Crystal record: Sc2OSSe (P63mc)

The starting structure is that of Sc2O2S (P6_3/mmc), with half of the O replaced by Se in one ordered arrangement.

How was it computed?
The geometry is from PBEsol (Quantum ESPRESSO, 40 Ry cutoff) under symmetry constraints. Values from the machine-learned potential SevenNet-0 follow a separate relaxation.

Computing times, on virtual CPUs of a shared server
Method | k-points | One run
PBEsol (Quantum ESPRESSO) | 9×9×2 | 2.3 min on 2 CPUs
SevenNet-0 | n/a | under 1 s on 1 CPU
One run is the wall time to compute the 10-atom cell from scratch, at fixed geometry with those k-points, plus any analysis of its bands, orbitals and charges, which differs between methods.

The formation energy's elemental references include the S8 molecule.

What does the calculation predict?
Property | PBEsol | SevenNet-0
Band gap (eV) | 0.36 | n/a
Formation energy (eV/atom) | −2.355 | −2.318
Volume per atom (Å³) | 17.36 | 18.18
Bulk modulus (GPa) | 95 | 90
Harmonic-mean electron mass (m_e) | 0.452 | n/a
Harmonic-mean hole mass (m_e) | 0.43 | n/a
Shear modulus (GPa) | 46 | 34
Highest TO phonon at Γ (cm⁻¹) | 422 | 372

In PBEsol the gap is indirect; the valence edge is mainly Se p and S p; the conduction edge is mainly Sc d.

What is known of its stability?
At 0 K, PBEsol finds no imaginary vibration at the zone centre.

Where are the atoms?
data_Sc2OSSe
_symmetry_space_group_name_H-M 'P63mc'
_symmetry_Int_Tables_number 186
_cell_length_a 3.545
_cell_length_b 3.545
_cell_length_c 15.949
_cell_angle_alpha 90
_cell_angle_beta 90
_cell_angle_gamma 120
loop_
_atom_site_label
_atom_site_fract_x
_atom_site_fract_y
_atom_site_fract_z
O1 0.3333 0.6667 0.3979
S1 0 0 0.2557
Sc1 0.6667 0.3333 0.1575
Sc2 0.6667 0.3333 0.3803
Se1 0.3333 0.6667 0.0585